Relaxed structures: Al4AsSb3

Hydrostatic pressure was applied to Al4AsSb3. The atoms and the lattice relaxed at each pressure.

Al4AsSb3 (Cmmm), unstable to distortion according to a learned potential, relaxed in LAK (VASP):
{"group": "Cmmm", "cell": {"a": 6.979, "b": 14.043, "c": 3.488}, "sites": [["Al", "8p", 0.209, 0.3902, 0], ["As", "2c", 0, 0.5, 0.5], ["Sb", "2d", 0, 0, 0.5], ["Sb", "4j", 0, 0.23, 0.5]]}

Al4AsSb3 (Cmmm), at 2 GPa, relaxed in r2SCAN (VASP):
{"group": "Cmmm", "cell": {"a": 6.891, "b": 13.79, "c": 3.417}, "sites": [["Al", "8p", 0.2119, 0.388, 0], ["As", "2c", 0, 0.5, 0.5], ["Sb", "2d", 0, 0, 0.5], ["Sb", "4j", 0, 0.2327, 0.5]]}

Al4AsSb3 (Cmmm), at 2 GPa, relaxed in PBEsol (VASP):
{"group": "Cmmm", "cell": {"a": 6.858, "b": 13.717, "c": 3.41}, "sites": [["Al", "8p", 0.2147, 0.3862, 0], ["As", "2c", 0, 0.5, 0.5], ["Sb", "2d", 0, 0, 0.5], ["Sb", "4j", 0, 0.2348, 0.5]]}

Al4AsSb3 (Cmmm), at 2 GPa, relaxed in LDA (CP2K):
{"group": "Cmmm", "cell": {"a": 6.837, "b": 13.666, "c": 3.392}, "sites": [["Al", "8p", 0.2128, 0.3873, 0], ["As", "2c", 0, 0.5, 0.5], ["Sb", "2d", 0, 0, 0.5], ["Sb", "4j", 0, 0.2344, 0.5]]}

Al4AsSb3 (Cmmm), at 4 GPa, relaxed in r2SCAN (VASP):
{"group": "Cmmm", "cell": {"a": 6.831, "b": 13.675, "c": 3.385}, "sites": [["Al", "8p", 0.2129, 0.3876, 0], ["As", "2c", 0, 0.5, 0.5], ["Sb", "2d", 0, 0, 0.5], ["Sb", "4j", 0, 0.2337, 0.5]]}

Al4AsSb3 (Cmmm), at 4 GPa, relaxed in PBEsol (VASP):
{"group": "Cmmm", "cell": {"a": 6.8, "b": 13.612, "c": 3.382}, "sites": [["Al", "8p", 0.2154, 0.386, 0], ["As", "2c", 0, 0.5, 0.5], ["Sb", "2d", 0, 0, 0.5], ["Sb", "4j", 0, 0.2353, 0.5]]}

Al4AsSb3 (Cmmm), at 4 GPa, relaxed in LDA (CP2K):
{"group": "Cmmm", "cell": {"a": 6.774, "b": 13.566, "c": 3.363}, "sites": [["Al", "8p", 0.2137, 0.387, 0], ["As", "2c", 0, 0.5, 0.5], ["Sb", "2d", 0, 0, 0.5], ["Sb", "4j", 0, 0.2352, 0.5]]}

Al4AsSb3 (Cmmm), at 6 GPa, relaxed in r2SCAN (VASP):
{"group": "Cmmm", "cell": {"a": 6.778, "b": 13.573, "c": 3.358}, "sites": [["Al", "8p", 0.2137, 0.3873, 0], ["As", "2c", 0, 0.5, 0.5], ["Sb", "2d", 0, 0, 0.5], ["Sb", "4j", 0, 0.2344, 0.5]]}

Al4AsSb3 (Cmmm), at 6 GPa, relaxed in PBEsol (VASP):
{"group": "Cmmm", "cell": {"a": 6.747, "b": 13.521, "c": 3.356}, "sites": [["Al", "8p", 0.2161, 0.3859, 0], ["As", "2c", 0, 0.5, 0.5], ["Sb", "2d", 0, 0, 0.5], ["Sb", "4j", 0, 0.2358, 0.5]]}

Al4AsSb3 (Cmmm), at 6 GPa, relaxed in LAK (VASP):
{"group": "Cmmm", "cell": {"a": 6.795, "b": 13.658, "c": 3.38}, "sites": [["Al", "8p", 0.212, 0.3884, 0], ["As", "2c", 0, 0.5, 0.5], ["Sb", "2d", 0, 0, 0.5], ["Sb", "4j", 0, 0.2338, 0.5]]}

Al4AsSb3 (Cmmm), at 6 GPa, relaxed in LDA (CP2K):
{"group": "Cmmm", "cell": {"a": 6.717, "b": 13.47, "c": 3.338}, "sites": [["Al", "8p", 0.2144, 0.3868, 0], ["As", "2c", 0, 0.5, 0.5], ["Sb", "2d", 0, 0, 0.5], ["Sb", "4j", 0, 0.2357, 0.5]]}
